Relaxed structures: Nb2CAs

In Nb2CAs, every As atom was replaced by Al, P, Ga or Sb. Each began in the structure of Nb2CAs, and the atoms and the lattice relaxed within its symmetry.

Nb2CAs (P63/mmc), relaxed in AM05 (VASP):
{"group": "P6_3/mmc", "cell": {"a": 3.305, "c": 11.936}, "sites": [["As", "2d", "1/3", "2/3", 0.75], ["C", "2a", 0, 0, 0], ["Nb", "4f", "1/3", "2/3", 0.0947]]}

Nb2CAl (P63/mmc), relaxed in AM05 (VASP):
{"group": "P6_3/mmc", "cell": {"a": 3.095, "c": 13.872}, "sites": [["Al", "2d", "1/3", "2/3", 0.75], ["C", "2a", 0, 0, 0], ["Nb", "4f", "1/3", "2/3", 0.0893]]}

Nb2CP (P63/mmc), relaxed in AM05 (VASP):
{"group": "P6_3/mmc", "cell": {"a": 3.27, "c": 11.573}, "sites": [["C", "2a", 0, 0, 0], ["Nb", "4f", "1/3", "2/3", 0.1], ["P", "2d", "1/3", "2/3", 0.75]]}

Nb2CGa (P63/mmc), relaxed in AM05 (VASP):
{"group": "P6_3/mmc", "cell": {"a": 3.124, "c": 13.492}, "sites": [["C", "2a", 0, 0, 0], ["Ga", "2d", "1/3", "2/3", 0.75], ["Nb", "4f", "1/3", "2/3", 0.09]]}

Nb2CSb (P63/mmc), relaxed in AM05 (VASP):
{"group": "P6_3/mmc", "cell": {"a": 3.316, "c": 13.083}, "sites": [["C", "2a", 0, 0, 0], ["Nb", "4f", "1/3", "2/3", 0.0856], ["Sb", "2d", "1/3", "2/3", 0.75]]}

Nb2CSb (P63/mmc), held on the lattice of Nb2CAs, relaxed in r2SCAN (our DFT code):
{"group": "P6_3/mmc", "cell": {"a": 3.345, "c": 11.87}, "sites": [["C", "2a", 0, 0, 0], ["Nb", "4f", "1/3", "2/3", 0.0871], ["Sb", "2d", "1/3", "2/3", 0.75]]}

Nb2CSb (P63/mmc), held on the lattice of Nb2CAs, relaxed in PBEsol (our DFT code):
{"group": "P6_3/mmc", "cell": {"a": 3.302, "c": 11.89}, "sites": [["C", "2a", 0, 0, 0], ["Nb", "4f", "1/3", "2/3", 0.0873], ["Sb", "2d", "1/3", "2/3", 0.75]]}

Nb2CSb (P63/mmc), held on the lattice of Nb2CAs, relaxed in AM05 (VASP):
{"group": "P6_3/mmc", "cell": {"a": 3.305, "c": 11.937}, "sites": [["C", "2a", 0, 0, 0], ["Nb", "4f", "1/3", "2/3", 0.0879], ["Sb", "2d", "1/3", "2/3", 0.75]]}
